Trigonal Mo4TiSe8Te2 from first principles

Mo4TiSe8Te2 was derived from Hf4ZrSe8Te2 (P3m1; itself made from HfSe2 by substitution) by replacing Zr by Ti, then replacing Hf by Mo.

Method
The geometry is from r2SCAN+rVV10 (VASP, 450 eV cutoff) under symmetry constraints. Values from rev-vdW-DF2 (VASP) follow a separate relaxation.

Computing times, on virtual CPUs of a shared Intel Xeon server
Method | k-points | One run
r2SCAN+rVV10 (VASP) | 11×11×1 | 6 min on 16 CPUs
rev-vdW-DF2 (VASP) | 11×11×1 | 4 min on 16 CPUs
v2-sregTM (VASP) | 11×11×1 | 5.5 min on 2 CPUs
LAK (VASP) | 11×11×1 | 48 min on 2 CPUs
HSE06 (VASP) | 6×6×1 | 27 min on 16 CPUs
One run is the wall time to compute the 15-atom cell from scratch, at fixed geometry with those k-points, plus any analysis of its bands, orbitals and charges, which differs between methods.

A machine-learned potential finds that this structure, once disturbed, distorts and gains at least 104 meV per atom. The density of states is a broadened average over interpolated bands, and can be 20% or more from the value at the Fermi level itself.

Structure
The crystal is trigonal, P3m1 (No. 156), with a = 3.407 Å, c = 32.495 Å. Its sites are Se 1c (2/3, 1/3, 0.1421), 1b (1/3, 2/3, 0.0496), 1c (2/3, 1/3, 0.3537), 1c (2/3, 1/3, 0.5447), 1b (1/3, 2/3, 0.4510), 1c (2/3, 1/3, 0.7560), 1c (2/3, 1/3, 0.9490), 1b (1/3, 2/3, 0.8566); Ti 1a (0, 0, 0.4025); Te 1b (1/3, 2/3, 0.2506), 1b (1/3, 2/3, 0.6531); Mo 1a (0, 0, 0.9993), 1a (0, 0, 0.1914), 1a (0, 0, 0.5940), 1a (0, 0, 0.8063).

Properties
Formation energy (eV/atom): r2SCAN+rVV10 gives −0.571, rev-vdW-DF2 gives −0.510
Volume per atom (Å³): r2SCAN+rVV10 gives 21.78, rev-vdW-DF2 gives 21.41
Density of states within 0.4 eV of E_F (states/eV per atom): r2SCAN+rVV10 gives 0.47, rev-vdW-DF2 gives 0.49

It has no band gap in r2SCAN+rVV10, and the states at the Fermi level are mainly Mo d and Se p.